Co6RhNi (Pmm2)

Co6RhNi was derived from Co6PtNi (Pmm2; itself made from Co3Ni by substitution) by replacing Pt by Rh.

How was it computed?
Structure relaxed by r2SCAN in the program VASP. Also run on that structure: all-electron LDA (VWN) (FLEUR). Relaxed separately: PBEsol (VASP) and the machine-learned potential MACE-MPA-0.

Computing times, on virtual CPUs of a shared AMD EPYC server
Method | k-points | One run
r2SCAN (VASP) | 15×5×9 | not given
PBEsol (VASP) | 15×5×9 | not given
LDA (VWN) (FLEUR) | 15×5×9 | 19 min on 8 CPUs
MGGAC (VASP) | 15×5×9 | not given
MACE-MPA-0 | n/a | under 1 s on 1 CPU
PBEsol+DMFT (w2dynamics) | 14×8×4 | not given
One run is the wall time to compute the 8-atom cell from scratch, at fixed geometry with those k-points, plus any analysis of its bands, orbitals and charges, which differs between methods. DMFT's k-points and times are for primitive cells, which can have fewer atoms, and one run covers its bands and all the iterations of its loop.

r2SCAN tends to overstate a metal's moments. The density of states is a broadened average over interpolated bands, and can be 20% or more from the value at the Fermi level itself. The spins were started parallel, and another order may lie lower.

Where are the atoms?
The crystal is orthorhombic (Pmm2). Its primitive cell in fractional coordinates:
a, b, c = 2.527, 8.131, 4.338 Å; α, β, γ = 90°, 90°, 90°
Co 0 0.5 0.0006
Co 0 0.745 0.3378
Co 0 0.255 0.3378
Co 0.5 0.5 0.4975
Co 0.5 0.7415 0.831
Co 0.5 0.2585 0.831
Ni 0.5 0 0.4996
Rh 0 0 0.998

What does the calculation predict?
Formation energy (eV/atom): r2SCAN gives 0.000, PBEsol gives 0.025, MACE-MPA-0 gives 0.021
Spin moment per atom (μB): r2SCAN gives 1.52, PBEsol gives 1.37, LDA (VWN) gives 1.35
Volume per atom (Å³): r2SCAN gives 11.14, PBEsol gives 10.85, MACE-MPA-0 gives 11.44
Bulk modulus (GPa): MACE-MPA-0 gives 206
Density of states at E_F (states/eV per atom): r2SCAN gives 0.80, PBEsol gives 1.00, LDA (VWN) gives 1.06

It has no band gap in r2SCAN, and the states at the Fermi level are mainly Co d. Dynamical mean-field theory (PBEsol+DMFT in w2dynamics; U = 7.3 eV and J = 0.88 eV on Co d; U = 8.5 eV and J = 0.93 eV on Ni d; U = 4.5 eV and J = 0.67 eV on Rh d) describes the paramagnet at 600 K. Such results depend on U and J. The paramagnet is a Fermi liquid. It has a mass enhancement of 2.2 and unscreened d moments of up to 0.9 μB.

What is known of its stability?
At 0 K, MACE-MPA-0 finds no imaginary vibration in a supercell of 64 atoms.